Relaxed structures: Zn2SSe

A uniaxial stress strained Zn2SSe along [001]. Positive strain is tensile. The atoms and the rest of the lattice relaxed, so that the only stress is the imposed one.

Zn2SSe (P-4m2), -1.2% uniaxial strain along [001], relaxed in PBE (VASP):
{"group": "P-4m2", "cell": {"a": 3.972, "c": 5.521}, "sites": [["S", "1c", 0.5, 0.5, 0.5], ["Se", "1a", 0, 0, 0], ["Zn", "2g", 0, 0.5, 0.2634]]}

Zn2SSe (P-4m2), +1.2% uniaxial strain along [001], relaxed in PBE (VASP):
{"group": "P-4m2", "cell": {"a": 3.938, "c": 5.655}, "sites": [["S", "1c", 0.5, 0.5, 0.5], ["Se", "1a", 0, 0, 0], ["Zn", "2g", 0, 0.5, 0.2629]]}

Zn2SSe (P-4m2), +2.4% uniaxial strain along [001], relaxed in PBE (VASP):
{"group": "P-4m2", "cell": {"a": 3.921, "c": 5.722}, "sites": [["S", "1c", 0.5, 0.5, 0.5], ["Se", "1a", 0, 0, 0], ["Zn", "2g", 0, 0.5, 0.2626]]}

Zn2SSe (P-4m2), +2.4% uniaxial strain along [001], other dimensions held, relaxed in PBE (VASP):
{"group": "P-4m2", "cell": {"a": 3.954, "c": 5.722}, "sites": [["S", "1c", 0.5, 0.5, 0.5], ["Se", "1a", 0, 0, 0], ["Zn", "2g", 0, 0.5, 0.2627]]}
